Computed properties of RbLi4La (P6/mmm)

The starting structure is that of BaAu2 (P6/mmm), with Au replaced by Li and Ba replaced by equal parts of Rb and La in one ordered arrangement.

Method
PBEsol: plane-wave DFT (GPAW), gave the structure
PET-OMat-S: machine-learned potential, relaxed for itself
rSCAN: meta-GGA DFT (GPAW), at the PBEsol geometry

Computing times, on virtual CPUs of a shared server
Method | k-points | One run
PBEsol (GPAW) | 8×8×4 | 45 s on 2 CPUs
rSCAN (GPAW) | 8×8×4 | 1.9 min on 4 CPUs
PET-OMat-S | n/a | under 1 s on 1 CPU
One run is the wall time to compute the 6-atom cell from scratch, at fixed geometry with those k-points, plus any analysis of its bands, orbitals and charges, which differs between methods.

The density of states is a broadened average over interpolated bands, and can be 20% or more from the value at the Fermi level itself.

Structure
The crystal is hexagonal (P6/mmm). Its primitive cell in extended XYZ format, in Å:
6
Lattice="5.2327 0 0 -2.6164 4.5317 0 0 0 8.8797" pbc="T T T"
Li 2.616 1.511 1.558
Li 0 3.021 1.558
Li 2.616 1.511 7.321
Li 0 3.021 7.321
Rb 0 0 4.44
La 0 0 0

Stability
At 0 K, PBEsol in the program VASP finds it unstable, with imaginary vibration at the zone centre (down to 50i cm⁻¹). In PBEsol it is unstable against its elements.

Properties
Formation energy (eV/atom): PBEsol gives 0.227, PET-OMat-S gives 0.216
Volume per atom (Å³): PBEsol gives 35.09, PET-OMat-S gives 35.87
Bulk modulus (GPa): PET-OMat-S gives 9
Density of states at E_F (states/eV per atom): PBEsol gives 0.87, rSCAN gives 0.80
Highest phonon at Γ (cm⁻¹): PET-OMat-S gives 286

It has no band gap in PBEsol.